Relaxed structures: ZrSSe

One point defect at a time was put into ZrSSe: Se vacancy; O interstitial. The perfect cell has 24 atoms. Its lattice was held, and the atoms relaxed.

A neutral Se vacancy in ZrSSe (P63mc), 24-atom cell, spin-polarized, relaxed in r2SCAN+D3(BJ):
{"group": "P3m1", "cell": {"a": 7.459, "c": 12.169}, "sites": [["S", "1a", 0, 0, 0.6147], ["S", "1c", "2/3", "1/3", 0.1181], ["S", "3d", 0.0002, 0.5001, 0.6146], ["S", "3d", 0.1673, 0.3346, 0.1109], ["Se", "1b", "1/3", "2/3", 0.3673], ["Se", "3d", 0.3335, 0.1667, 0.3677], ["Se", "3d", 0.3374, 0.1687, 0.8653], ["Zr", "1a", 0, 0, 0.9971], ["Zr", "1c", "2/3", "1/3", 0.5006], ["Zr", "3d", 0.1667, 0.3334, 0.5005], ["Zr", "3d", 0.5046, 0.0092, 0.0026]]}

A neutral Se vacancy in ZrSSe (P63mc), 24-atom cell, spin-polarized, relaxed in rVV10:
{"group": "P3m1", "cell": {"a": 7.524, "c": 12.165}, "sites": [["S", "1a", 0, 0, 0.6163], ["S", "1c", "2/3", "1/3", 0.1206], ["S", "3d", 0.0003, 0.5002, 0.6165], ["S", "3d", 0.1679, 0.3359, 0.1118], ["Se", "1b", "1/3", "2/3", 0.3648], ["Se", "3d", 0.3334, 0.1667, 0.3653], ["Se", "3d", 0.3374, 0.1687, 0.8628], ["Zr", "1a", 0, 0, 0.9975], ["Zr", "1c", "2/3", "1/3", 0.5013], ["Zr", "3d", 0.1668, 0.3336, 0.5011], ["Zr", "3d", 0.5056, 0.0111, 0.0031]]}

A neutral O interstitial in ZrSSe (P63mc), 24-atom cell, relaxed in r2SCAN+D3(BJ):
25
Lattice="7.4591 0 0 -3.7296 6.4598 0 0 0 12.1688" pbc="T T T"
S -0.053 1.076 1.313
S 3.692 1.055 1.299
S -1.929 4.3 1.256
S 1.814 4.306 1.299
Se -0.398 4.391 4.057
Se -1.556 6.447 4.305
Se 5.863 0.009 4.487
Se 3.921 3.084 4.481
O 0.733 2.483 5.033
Zr 1.79 4.054 5.765
Zr 0.184 0.98 6.155
Zr 3.932 0.986 6.187
Zr -1.855 4.204 6.237
S 0.172 5.213 7.435
S 3.759 5.224 7.432
S 2.14 2.03 7.538
S 5.81 2.062 7.53
Se 1.811 0.001 10.471
Se -0.036 3.21 10.473
Se 3.674 3.22 10.481
Se 1.819 6.451 10.458
Zr -0.052 5.381 12.05
Zr 1.819 2.146 12.107
Zr 5.544 2.146 12.079
Zr 3.672 5.379 12.081

A neutral O interstitial in ZrSSe (P63mc), 24-atom cell, relaxed in rVV10:
25
Lattice="7.5241 0 0 -3.762 6.516 0 0 0 12.1648" pbc="T T T"
S -0.061 1.093 1.339
S 3.72 1.066 1.318
S -1.95 4.341 1.271
S 1.822 4.35 1.321
Se -0.386 4.406 4.031
Se -1.57 6.513 4.271
Se 5.928 0.004 4.447
Se 3.966 3.11 4.449
O 0.754 2.497 5.029
Zr 1.82 4.089 5.769
Zr 0.171 0.977 6.157
Zr 3.953 0.991 6.194
Zr -1.865 4.234 6.244
S 5.86 2.075 7.549
S 0.181 5.256 7.451
S 3.801 5.269 7.457
S 2.168 2.038 7.564
Se 1.818 0.008 10.441
Se -0.039 3.238 10.441
Se 1.833 6.51 10.425
Se 3.697 3.254 10.453
Zr -0.061 5.437 12.04
Zr 1.83 2.171 12.12
Zr 5.587 2.172 12.082
Zr 3.695 5.431 12.092
